GdCo9Cd2 (R-3m)

The starting structure is that of Mg2CeNi9 (R-3m), with Ce replaced by Gd, Mg replaced by Cd, and Ni replaced by Co.

Method
VASP relaxed the atoms and the lattice in PBE+U, with PBE PAW potentials (Co, Cd, Gd), a 520 eV cutoff, Gaussian smearing of 0.1 eV, U = 6 eV on Gd f and 6×6×6 k-points along the computed cell's own vectors. The spins are collinear and spin–orbit coupling is left out, so no moment has an orbital part. An atom's moment is the part within a sphere round it, so the atoms' moments needn't add up to the cell's. In a test, such moments on V to Ni lay typically 0.2 to 0.4 μB from measured ordered moments. In a test, a search of spin orders like the one below ended with antiparallel spins for three in four known antiferromagnets, and with parallel ones for seven in eight ferromagnets.

Computing times, on virtual CPUs of a shared Intel Xeon server
Method | k-points | Work | Runs | Total CPU time
PBE+U (VASP) | 6×6×6 | 1 cell of 12 atoms, relaxed | 5 | 38 h
A total includes any relaxation, mostly from another method's geometry, and further runs for band edges, spin states, other properties or references, whose cells and meshes can differ.

The PBE+U formation energy is against the pure elements, each relaxed by the same method, and has no fitted corrections. In a test on known compounds, such values lay typically 0.05 eV per atom from measured enthalpies, and over 0.18 in one case of ten.

Structure
The crystal is trigonal, R-3m (No. 166, hexagonal axes), with a = 4.947 Å, c = 23.634 Å. These and the sites are of the conventional cell, and the computed one has 12 atoms.

Element | Site | Position | Spin moment in PBE+U (μB)
Co | 18h | 0.5032, 0.0063, 0.0835 | 1.56
Co | 6c | 0, 0, 0.3363 | 1.60
Co | 3b | 0, 0, 1/2 | 1.55
Cd | 6c | 0, 0, 0.1424 | −0.05
Gd | 3a | 0, 0, 0 | −7.04

Results
Property | Method and value
Net spin moment of the 12-atom cell | PBE+U gives 6.19 μB
Formation energy | PBE+U gives 0.036 eV/atom
Volume | PBE+U gives 13.91 Å³ per atom

In PBE+U the state given has antiparallel spins that don't cancel, and no gap or one of under 0.1 eV. Its spins started with sizes of 2.5 μB on Co and 7 μB on Gd. The crystal was first relaxed from a start with the spin of Gd opposed to those of the 3d metals, and one other pattern of signs was then tried at that geometry. The first state is the one given. The other had parallel spins, with a net moment of 20.27 μB for this cell, and lay 21 meV per atom of Co or Gd above it. An order that wasn't tried may lie lower. The relaxation kept the symmetry of the atoms and their starting spins. Any distortions of under 0.02 Å were then averaged out.

As the formation energy is positive, the crystal is unstable against its elements in this method.